Relaxed structures: Nb5WMn4

Films of Nb5WMn4 with (101) faces were cut to different thicknesses. Each has the bulk's composition, and bare surfaces. Indices refer to the conventional cell of the ordered crystal (P4/mmm). On the cubic axes of the simpler crystal in which Mn and W aren't told apart, (101) is of the type {510}. The in-plane lattice was held at the bulk's, and all atoms relaxed.

The (101) surface of Nb5WMn4 (P4/mmm), 6.0 Å film, relaxed in PBEsol (doubtful: the cells may be in different spin or electronic states, so their differences needn't come from the stated change):
20
Lattice="15.6833 0 0 0 3.0664 0 0 0 18.4259" pbc="T T F"
Nb 9.157 0 6.64
Mn 0.954 1.533 6.816
Nb 11.934 0 7.331
Mn 4.184 1.533 7.304
W 7.36 1.533 7.637
Nb 15.015 0 7.72
Nb 2.358 0 8.14
Mn 10.326 1.533 8.393
Nb 5.356 0 8.744
Mn 13.261 1.533 8.908
Mn 0.624 1.533 9.518
Nb 8.529 0 9.682
Mn 3.558 1.533 10.033
Nb 11.527 0 10.286
Nb 14.553 0 10.706
W 6.524 1.533 10.789
Nb 1.951 0 11.095
Mn 9.7 1.533 11.122
Mn 12.93 1.533 11.61
Nb 4.728 0 11.786

The (101) surface of Nb5WMn4 (P4/mmm), 6.0 Å film, relaxed in r2SCAN (doubtful: the cells may be in different spin or electronic states, so their differences needn't come from the stated change):
20
Lattice="15.8028 0 0 0 3.0899 0 0 0 18.4259" pbc="T T F"
Nb 9.199 0 6.62
Mn 0.996 1.545 6.746
Mn 4.208 1.545 7.282
Nb 12.073 0 7.35
W 7.421 1.545 7.632
Nb 15.188 0 7.696
Nb 2.384 0 8.125
Mn 10.411 1.545 8.36
Nb 5.385 0 8.725
Mn 13.359 1.545 8.908
Mn 0.632 1.545 9.518
Nb 8.606 0 9.7
Mn 3.58 1.545 10.066
Nb 11.607 0 10.301
Nb 14.606 0 10.73
W 6.57 1.545 10.794
Nb 1.917 0 11.075
Mn 9.783 1.545 11.144
Mn 12.994 1.545 11.68
Nb 4.792 0 11.806

The (101) surface of Nb5WMn4 (P4/mmm), 9.0 Å film, spin-polarized, relaxed in PBEsol:
30
Lattice="15.6833 0 0 0 3.0664 0 0 0 21.4331" pbc="T T F"
Mn 1.163 1.533 6.582
Nb 9.321 0 6.688
Mn 4.166 1.533 6.939
Nb 12.049 0 7.244
W 7.378 1.533 7.629
Nb 14.972 0 7.744
Nb 2.366 0 8.289
Mn 10.343 1.533 8.455
Nb 5.439 0 8.748
Mn 13.267 1.533 8.96
Mn 0.552 1.533 9.47
Nb 8.571 0 9.626
Mn 3.55 1.533 10.007
Nb 11.529 0 10.212
Nb 14.484 0 10.717
W 6.643 1.533 10.717
Nb 1.756 0 11.221
Mn 9.735 1.533 11.426
Nb 4.714 0 11.807
Mn 12.733 1.533 11.963
Mn 0.019 1.533 12.473
Nb 7.846 0 12.685
Mn 2.942 1.533 12.978
Nb 10.919 0 13.144
Nb 13.997 0 13.689
W 5.908 1.533 13.804
Nb 1.236 0 14.189
Mn 9.119 1.533 14.494
Nb 3.964 0 14.745
Mn 12.122 1.533 14.851
